Relaxed structures: Mg5Au3

Films of Mg5Au3 were cut with (100) or (101) faces. Each has the bulk's composition, and bare surfaces. The in-plane lattice was held at the bulk's, and all atoms relaxed.

Mg5Au3 (I4/mcm), relaxed in PBEsol:
{"group": "I4/mcm", "cell": {"a": 10.581, "c": 5.314}, "sites": [["Au", "4a", 0, 0, 0.25], ["Au", "8h", 0.1616, 0.3384, 0.5], ["Mg", "4b", 0, 0.5, 0.25], ["Mg", "16k", 0.0804, 0.2204, 0]]}

The (100) surface of Mg5Au3 (I4/mcm), 10.6 Å film, relaxed in r2SCAN:
32
Lattice="5.338 0 0 0 10.5969 0 0 0 22.9547" pbc="T T F"
Mg 2.669 4.41 6.544
Mg 0 6.187 6.544
Au 2.669 1.872 7.348
Au 0 8.725 7.348
Mg 0 2.858 7.833
Mg 2.669 7.739 7.833
Mg 1.335 0 8.815
Mg 4.004 0 8.815
Au 1.335 5.298 8.799
Au 4.004 5.298 8.799
Mg 2.669 3.016 9.768
Mg 0 7.581 9.768
Au 0 1.713 10.489
Au 2.669 8.884 10.489
Mg 0 4.464 11.151
Mg 2.669 6.133 11.151
Mg 2.669 0.835 11.804
Mg 0 9.762 11.804
Au 2.669 3.585 12.466
Au 0 7.012 12.466
Mg 0 2.283 13.186
Mg 2.669 8.314 13.186
Mg 1.335 5.298 14.139
Mg 4.004 5.298 14.139
Au 1.335 0 14.156
Au 4.004 0 14.156
Mg 2.669 2.441 15.122
Mg 0 8.156 15.122
Au 0 3.426 15.606
Au 2.669 7.171 15.606
Mg 0 0.888 16.41
Mg 2.669 9.709 16.41

The (100) surface of Mg5Au3 (I4/mcm), 10.6 Å film, relaxed in PBEsol:
32
Lattice="5.3137 0 0 0 10.5805 0 0 0 22.9547" pbc="T T F"
Mg 2.657 4.406 6.529
Mg 0 6.175 6.529
Au 2.657 1.877 7.352
Au 0 8.704 7.352
Mg 0 2.852 7.838
Mg 2.657 7.728 7.838
Mg 1.328 0 8.804
Mg 3.985 0 8.804
Au 1.328 5.29 8.794
Au 3.985 5.29 8.794
Mg 2.657 3.013 9.774
Mg 0 7.567 9.774
Au 0 1.711 10.491
Au 2.657 8.869 10.491
Mg 0 4.456 11.153
Mg 2.657 6.124 11.153
Mg 2.657 0.834 11.802
Mg 0 9.746 11.802
Au 2.657 3.579 12.464
Au 0 7.001 12.464
Mg 0 2.277 13.181
Mg 2.657 8.303 13.181
Au 1.328 0 14.161
Au 3.985 0 14.161
Mg 1.328 5.29 14.151
Mg 3.985 5.29 14.151
Mg 2.657 2.438 15.116
Mg 0 8.142 15.116
Au 0 3.413 15.602
Au 2.657 7.167 15.602
Mg 0 0.884 16.426
Mg 2.657 9.696 16.426

The (101) surface of Mg5Au3 (I4/mcm), 11.9 Å film, relaxed in r2SCAN:
40
Lattice="7.9543 -0.0024 0 -0.8932 7.904 0 0 0 24.1082" pbc="T T F"
Mg 1.269 1.802 6.513
Mg 2.414 5.203 6.949
Au 6.78 1.135 7.151
Mg -0.728 6.712 7.156
Au 5.045 5.032 7.342
Mg 4.178 2.358 7.358
Au 1.741 7.831 7.895
Mg 7.252 3.732 8.074
Mg 4.326 7.283 8.73
Au 1.876 3.157 8.889
Mg 0.321 0.85 9.536
Au 5.72 1.97 9.609
Mg 1.33 5.746 9.575
Mg 4.259 4.406 9.89
Au 6.562 6.061 10.092
Mg 3.141 1.129 10.476
Mg 7.367 3.575 11.248
Au 3.127 6.519 11.577
Mg 6.233 0.315 11.822
Au 4.79 2.733 12.054
Mg 0.41 6.735 12.054
Mg 2.225 3.897 12.287
Au 0.784 1.507 12.532
Mg 5.338 5.388 12.86
Mg 3.381 0.914 13.632
Au -0.055 4.869 14.016
Mg 6.512 2.393 14.219
Au 3.927 3.572 14.499
Mg -0.676 7.538 14.533
Mg 2.526 5.985 14.573
Au 4.644 7.789 15.219
Mg 1.409 2.784 15.378
Mg 5.507 5.292 16.034
Au 2.243 0.277 16.213
Mg 4.486 2.083 16.75
Au 7.045 3.244 16.766
Au 2.979 4.532 16.957
Mg 0.515 5.602 16.952
Mg 7.51 0.649 17.16
Mg 3.366 7.034 17.595

The (101) surface of Mg5Au3 (I4/mcm), 11.9 Å film, relaxed in PBEsol:
40
Lattice="7.9393 0 0 -0.8891 7.8893 0 0 0 24.1082" pbc="T T F"
Mg 1.247 1.817 6.516
Mg 2.404 5.222 6.952
Au 6.745 1.147 7.184
Mg -0.74 6.71 7.161
Mg 4.167 2.362 7.355
Au 5.029 5.032 7.373
Au 1.721 7.842 7.918
Mg 7.24 3.739 8.087
Mg 4.304 7.279 8.747
Au 1.877 3.151 8.895
Mg 0.317 0.851 9.547
Au 5.702 1.978 9.622
Mg 1.329 5.739 9.582
Mg 4.238 4.403 9.905
Au 6.54 6.047 10.083
Mg 3.125 1.134 10.489
Mg 7.357 3.575 11.25
Au 3.118 6.512 11.587
Mg 6.22 0.312 11.821
Au 4.783 2.731 12.054
Mg 0.401 6.711 12.054
Mg 2.218 3.888 12.287
Au 0.788 1.5 12.521
Mg 5.334 5.383 12.858
Mg 3.382 0.904 13.619
Au -0.058 4.848 14.025
Mg 6.505 2.376 14.204
Au 3.932 3.56 14.486
Mg -0.669 7.525 14.526
Mg 2.526 5.972 14.561
Au 4.637 7.779 15.213
Mg 1.417 2.764 15.361
Mg 5.509 5.285 16.021
Au 2.266 0.26 16.19
Au 7.042 3.233 16.735
Mg 4.485 2.078 16.753
Au 2.99 4.504 16.924
Mg 0.528 5.578 16.948
Mg 7.525 0.646 17.156
Mg 3.381 7.004 17.592
